Li2TaAsO6 (R3)

This crystal was built from Li2TaNbO6 (R3; itself made from LiNbO3 by substitution) by replacing Nb by As.

The geometry is from PBE (our DFT code, 420 eV cutoff) under symmetry constraints. Single-point runs followed with the hybrid HSE06+D3(BJ) (our DFT code). Values from the machine-learned potential MACE-MPA-0 follow a separate relaxation.

Computing times, on virtual CPUs of a shared Intel Xeon (Granite Rapids) server
Method | k-points | One run
PBE (our DFT code) | 6×6×6 | 81 s on 1 CPU
TPSS (VASP) | 6×6×6 | not given
HSE06+D3(BJ) (our DFT code) | 4×4×4 | 3.6 min on 1 CPU
MACE-MPA-0 | n/a | under 1 s on 1 CPU
One run is the wall time to compute the 10-atom cell from scratch, at fixed geometry with those k-points, plus any analysis of its bands, orbitals and charges, which differs between methods.

In PBE, the valence edge lies off the points of symmetry and was only roughly located, which at times puts the hole mass 10% or more off.

The crystal is trigonal (R3). Its primitive cell in fractional coordinates:
a, b, c = 5.309, 5.309, 5.309 Å; α, β, γ = 56.89°, 56.89°, 56.89°
Li 0.7225 0.7225 0.7225
Li 0.2296 0.2296 0.2296
O 0.2616 0.6565 0.8858
O 0.6565 0.8858 0.2616
O 0.8858 0.2616 0.6565
O 0.3672 0.1363 0.7832
O 0.7832 0.3672 0.1363
O 0.1363 0.7832 0.3672
As 0.0076 0.0076 0.0076
Ta 0.5062 0.5062 0.5062

Li has 6 O at 2.01 to 2.32 Å; Ta has 6 O at 1.95 to 2.04 Å; As has 6 O at 1.82 to 1.89 Å.

At 0 K, PBE finds no imaginary vibration at the zone centre.

Property | Method and value
Band gap (eV) | PBE gives 2.72, HSE06+D3(BJ) gives 4.27
Formation energy (eV/atom) | PBE gives −2.066
Volume per atom (Å³) | PBE gives 9.82, MACE-MPA-0 gives 9.96
Bulk modulus (GPa) | PBE gives 150, MACE-MPA-0 gives 147
Harmonic-mean electron mass (m_e) | PBE gives 0.718
Harmonic-mean hole mass (m_e) | PBE gives 2.37
Shear modulus (GPa) | PBE gives 113, MACE-MPA-0 gives 110

In PBE the gap is indirect; the valence edge is mainly O p; the conduction edge is mainly Ta d, O p and As s.